Relaxed structures: BaFeN3

In BaFeN3, every Fe atom was replaced by Ru or Os. Each began in the structure of BaFeN3, and the atoms and the lattice relaxed within its symmetry.

BaFeN3 (Pmc21), unstable to distortion according to a learned potential, relaxed in PBEsol (VASP):
{"group": "Pmc2_1", "cell": {"a": 3.89, "b": 7.513, "c": 5.725}, "sites": [["Ba", "2a", 0, 0.2197, 0.9919], ["Fe", "2b", 0.5, 0.1255, 0.5023], ["N", "2b", 0.5, 0.0052, 0.2527], ["N", "2b", 0.5, 0.3493, 0.5608], ["N", "2b", 0.5, 0.4939, 0.0697]]}

BaFeN3 (Pmc21), unstable to distortion according to a learned potential, relaxed in mBEEF (VASP):
{"group": "Pmc2_1", "cell": {"a": 4.036, "b": 7.512, "c": 5.826}, "sites": [["Ba", "2a", 0, 0.2167, 0.993], ["Fe", "2b", 0.5, 0.1226, 0.5005], ["N", "2b", 0.5, 0.0031, 0.2547], ["N", "2b", 0.5, 0.3448, 0.5621], ["N", "2b", 0.5, 0.4988, 0.067]]}

BaRuN3 (Pmc21), unstable to distortion according to a learned potential, relaxed in PBEsol (VASP):
{"group": "Pmc2_1", "cell": {"a": 3.912, "b": 7.48, "c": 5.985}, "sites": [["Ba", "2a", 0, 0.2215, 0.0828], ["N", "2b", 0.5, 0.0135, 0.8208], ["N", "2b", 0.5, 0.3763, 0.4606], ["N", "2b", 0.5, 0.4655, 0.9491], ["Ru", "2b", 0.5, 0.1432, 0.564]]}

BaRuN3 (Pmc21), unstable to distortion according to a learned potential, relaxed in mBEEF (VASP):
{"group": "Pmc2_1", "cell": {"a": 4.118, "b": 7.537, "c": 6.095}, "sites": [["Ba", "2a", 0, 0.2172, 0.0761], ["N", "2b", 0.5, 0.0083, 0.8095], ["N", "2b", 0.5, 0.3714, 0.468], ["N", "2b", 0.5, 0.4722, 0.9655], ["Ru", "2b", 0.5, 0.1381, 0.5583]]}

BaOsN3 (Pmc21), unstable to distortion according to a learned potential, relaxed in PBEsol (VASP):
{"group": "Pmc2_1", "cell": {"a": 4.103, "b": 7.342, "c": 6.027}, "sites": [["Ba", "2a", 0, 0.2215, 0.9712], ["N", "2b", 0.5, 0.0065, 0.2385], ["N", "2b", 0.5, 0.3868, 0.5831], ["N", "2b", 0.5, 0.451, 0.0942], ["Os", "2b", 0.5, 0.1465, 0.4904]]}

BaOsN3 (Pmc21), unstable to distortion according to a learned potential, relaxed in mBEEF (VASP):
{"group": "Pmc2_1", "cell": {"a": 4.243, "b": 7.467, "c": 6.162}, "sites": [["Ba", "2a", 0, 0.221, 0.9832], ["N", "2b", 0.5, 0.0032, 0.7563], ["N", "2b", 0.5, 0.3749, 0.5687], ["N", "2b", 0.5, 0.4662, 0.0708], ["Os", "2b", 0.5, 0.136, 0.4985]]}

BaOsN3 (Pmc21), held on the lattice of BaFeN3, relaxed in r2SCAN (VASP):
{"group": "Pmc2_1", "cell": {"a": 3.961, "b": 7.516, "c": 5.783}, "sites": [["Ba", "2a", 0, 0.2312, 0.9635], ["N", "2b", 0.5, 0.0137, 0.2221], ["N", "2b", 0.5, 0.3821, 0.5951], ["N", "2b", 0.5, 0.4598, 0.114], ["Os", "2b", 0.5, 0.1516, 0.4827]]}

BaOsN3 (Pmc21), held on the lattice of BaFeN3, relaxed in PBEsol (VASP):
{"group": "Pmc2_1", "cell": {"a": 3.89, "b": 7.513, "c": 5.725}, "sites": [["Ba", "2a", 0, 0.2266, 0.9663], ["N", "2b", 0.5, 0.0134, 0.2228], ["N", "2b", 0.5, 0.3876, 0.5939], ["N", "2b", 0.5, 0.4539, 0.1102], ["Os", "2b", 0.5, 0.1547, 0.4842]]}

BaOsN3 (Pmc21), held on the lattice of BaFeN3, relaxed in mBEEF (VASP):
{"group": "Pmc2_1", "cell": {"a": 4.037, "b": 7.512, "c": 5.826}, "sites": [["Ba", "2a", 0, 0.2271, 0.9701], ["N", "2b", 0.5, 0.0091, 0.2334], ["N", "2b", 0.5, 0.3799, 0.5863], ["N", "2b", 0.5, 0.4622, 0.0991], ["Os", "2b", 0.5, 0.1477, 0.4885]]}
